Relaxed structures: Rh2CoSe6

Films of Rh2CoSe6 with (110) faces were cut to different thicknesses. Each has the bulk's composition, and bare surfaces. Indices refer to the conventional cell of the ordered crystal (C2/m). The in-plane lattice was held at the bulk's, and all atoms relaxed.

The (110) surface of Rh2CoSe6 (C2/m), 3.6 Å film, spin-polarized, relaxed in PBEsol:
9
Lattice="4.8209 -0.0002 0 -0.0045 9.3188 0 0 0 16.2929" pbc="T T F"
Se 4.192 2.624 7.032
Se 0.838 5.3 7.203
Se 2.92 9.067 7.388
Co 0 0.715 8.146
Rh 2.501 3.923 8.081
Rh 2.316 6.825 8.212
Se 1.896 1.681 8.905
Se 3.978 5.448 9.09
Se 0.624 8.124 9.261

The (110) surface of Rh2CoSe6 (C2/m), 3.6 Å film, spin-polarized, relaxed in r2SCAN:
9
Lattice="4.9208 -0.0043 0 -0.0127 9.4033 0 0 0 16.2929" pbc="T T F"
Se 4.279 2.663 6.97
Se 0.875 5.332 7.235
Se 2.947 9.163 7.419
Rh 2.58 3.942 8.047
Co -0.001 0.721 8.146
Rh 2.327 6.899 8.246
Se 1.96 1.678 8.874
Se 4.032 5.509 9.058
Se 0.628 8.178 9.323

The (110) surface of Rh2CoSe6 (C2/m), 7.2 Å film, relaxed in PBEsol:
18
Lattice="4.8209 -0.0002 0 -0.0045 9.3188 0 0 0 19.8718" pbc="T T F"
Se 3.483 9.066 6.714
Rh 2.264 7.111 7.211
Se 1.267 4.873 7.279
Se 3.889 2.697 7.559
Co 4.716 0.671 8.409
Se 0.853 7.987 8.818
Se 3.573 6.187 8.945
Rh 2.502 3.94 9.19
Se 1.417 1.827 9.627
Se 3.404 0.317 10.244
Rh 2.315 7.522 10.682
Se 1.244 5.275 10.927
Se 3.964 3.476 11.053
Co 0.105 1.473 11.463
Se 0.927 8.766 12.312
Se 3.55 6.59 12.592
Rh 2.553 4.351 12.661
Se 1.334 2.397 13.157

The (110) surface of Rh2CoSe6 (C2/m), 7.2 Å film, relaxed in r2SCAN:
18
Lattice="4.9208 -0.0043 0 -0.0127 9.4033 0 0 0 19.8718" pbc="T T F"
Se 3.497 9.115 6.694
Se 1.356 4.871 7.209
Rh 2.253 7.153 7.216
Se 3.99 2.724 7.555
Co 4.81 0.652 8.365
Se 0.846 8.039 8.823
Se 3.588 6.247 8.941
Rh 2.568 3.963 9.184
Se 1.434 1.822 9.65
Se 3.485 0.337 10.222
Rh 2.338 7.599 10.688
Se 1.318 5.315 10.931
Se 4.06 3.524 11.049
Co 0.108 1.507 11.507
Se 0.916 8.838 12.317
Rh 2.653 4.409 12.656
Se 3.55 6.692 12.663
Se 1.409 2.447 13.178

The (110) surface of Rh2CoSe6 (C2/m), 10.7 Å film, relaxed in PBEsol:
27
Lattice="4.8209 -0.0002 0 -0.0045 9.3188 0 0 0 23.4507" pbc="T T F"
Se 3.512 8.959 6.677
Se 1.373 4.709 7.236
Rh 2.277 7.004 7.183
Se 3.932 2.753 7.598
Co 4.735 0.681 8.353
Se 0.857 7.961 8.727
Se 3.59 6.124 8.95
Rh 2.516 3.889 9.265
Se 1.341 1.812 9.759
Se 3.429 0.355 10.176
Rh 2.345 7.547 10.576
Se 1.19 5.295 10.852
Se 3.886 3.527 11.238
Co 0 1.429 11.725
Se 0.931 8.651 12.213
Se 3.627 6.883 12.599
Rh 2.471 4.63 12.875
Se 1.392 2.503 13.275
Se 3.48 1.046 13.692
Rh 2.3 8.288 14.186
Se 1.226 6.053 14.501
Se 3.959 4.216 14.724
Co 0.086 2.177 15.098
Se 0.889 0.106 15.852
Se 3.443 7.468 16.215
Rh 2.54 5.174 16.268
Se 1.305 3.218 16.774

The (110) surface of Rh2CoSe6 (C2/m), 10.7 Å film, relaxed in r2SCAN:
27
Lattice="4.9208 -0.0043 0 -0.0127 9.4033 0 0 0 23.4507" pbc="T T F"
Se 3.532 9.045 6.66
Se 1.393 4.768 7.206
Rh 2.27 7.086 7.174
Se 4.023 2.778 7.604
Co 4.818 0.675 8.345
Se 0.846 8.024 8.73
Se 3.602 6.189 8.92
Rh 2.57 3.939 9.242
Se 1.38 1.826 9.744
Se 3.478 0.365 10.162
Rh 2.364 7.619 10.573
Se 1.236 5.337 10.863
Se 3.971 3.562 11.229
Co -0.001 1.442 11.725
Se 0.934 8.722 12.222
Se 3.669 6.946 12.587
Rh 2.541 4.665 12.878
Se 1.44 2.515 13.289
Se 3.538 1.054 13.706
Rh 2.336 8.344 14.208
Se 1.304 6.095 14.531
Se 4.06 4.26 14.72
Co 0.1 2.206 15.106
Se 0.895 0.103 15.847
Se 3.512 7.516 16.244
Rh 2.636 5.197 16.277
Se 1.373 3.238 16.79

The (110) surface of Rh2CoSe6 (C2/m), 14.3 Å film, relaxed in PBEsol:
36
Lattice="4.8209 -0.0002 0 -0.0045 9.3188 0 0 0 27.0296" pbc="T T F"
Se 3.501 8.971 6.675
Rh 2.273 7.009 7.17
Se 1.356 4.71 7.252
Se 3.93 2.767 7.61
Co 4.733 0.693 8.351
Se 0.847 7.968 8.709
Se 3.586 6.117 8.926
Rh 2.511 3.891 9.276
Se 1.337 1.815 9.774
Se 3.427 0.358 10.171
Rh 2.338 7.539 10.547
Se 1.2 5.287 10.887
Se 3.873 3.532 11.256
Co 4.811 1.443 11.739
Se 0.922 8.64 12.185
Se 3.617 6.83 12.547
Rh 2.46 4.606 12.914
Se 1.347 2.504 13.358
Se 3.474 1.069 13.672
Rh 2.356 8.286 14.116
Se 1.2 6.061 14.483
Se 3.894 4.252 14.845
Co 0.009 2.13 15.291
Se 0.947 0.041 15.774
Se 3.617 7.605 16.142
Rh 2.479 5.353 16.483
Se 1.394 3.215 16.858
Se 3.484 1.758 17.255
Rh 2.305 9.001 17.753
Se 1.23 6.775 18.103
Se 3.969 4.924 18.321
Co 0.088 2.88 18.679
Se 0.89 0.806 19.42
Se 3.461 8.182 19.778
Rh 2.544 5.883 19.86
Se 1.315 3.921 20.355
